Computed properties of AgCuSc2Se4 (I-42m)

This crystal was derived from AgCuAl2Se4 (I-42m) by replacing Al by Sc.

Method
Structure relaxed by r2SCAN in our DFT code. Also run on that structure: G0W0@HSE06 (VASP). Relaxed separately: PBEsol (our DFT code).

Computing times, on virtual CPUs of a shared AMD EPYC server
Method | k-points | One run
r2SCAN (our DFT code) | 7×7×7 | 2.3 min on 1 CPU
PBEsol (our DFT code) | 7×7×7 | 90 s on 1 CPU
r2SCAN+D3(BJ)-ATM (our DFT code) | 7×7×7 | 2.8 min on 2 CPUs
HISS+SOC (our DFT code) | 3×3×3 | 2.9 min on 6 CPUs
HSE06 (VASP) | 3×3×3 | not given
G0W0@HSE06 (VASP) | 3×3×3 | not given
evGW0@r2SCAN (VASP) | 3×3×3 | not given
One run is the wall time to compute the 8-atom cell from scratch, at fixed geometry with those k-points, plus any analysis of its bands, orbitals and charges, which differs between methods. Semilocal runs correct the energies, forces and stresses of HISS+SOC (our DFT code) and HSE06 (VASP) for a coarse k-mesh, and a single run's time leaves them out.

The G0W0@HSE06 k-mesh misses a band edge, which was reached by a step of 0.17 eV along the r2SCAN bands.

Structure
The crystal is tetragonal (I-42m). Its primitive cell in fractional coordinates:
a, b, c = 7.114, 7.114, 7.114 Å; α, β, γ = 130.02°, 130.02°, 73.38°
Sc 0.25 0.75 0.5
Sc 0.75 0.25 0.5
Cu 0.5 0.5 0
Se 0.1436 0.6108 0
Se 0.3892 0.3892 0.5329
Se 0.6108 0.1436 0
Se 0.8564 0.8564 0.4671
Ag 0 0 0

Sc has 4 Se at 2.58 Å; Cu has 4 Se at 2.43 Å; Ag has 4 Se at 2.66 Å.

Stability
At 0 K, r2SCAN finds no imaginary vibration at the zone centre, though PBEsol finds a vibration that is very soft or unstable.

Properties
Property | r2SCAN | G0W0@HSE06 | PBEsol
Band gap (eV) | 1.51 | 2.59 | 1.27
Formation energy (eV/atom) | −1.146 | n/a | −0.931
Volume per atom (Å³) | 25.77 | n/a | 24.94
Harmonic-mean electron mass (m_e) | 1.734 | n/a | 1.513
Harmonic-mean hole mass (m_e) | 1.24 | n/a | 1.10
Mean electronic permittivity | n/a | n/a | 8.39

In r2SCAN the gap is nearly direct; the valence edge is mainly Se p and Cu d; the conduction edge is mainly Sc d. The self-consistent evGW0@r2SCAN in the program VASP gives a band gap of 2.53 eV.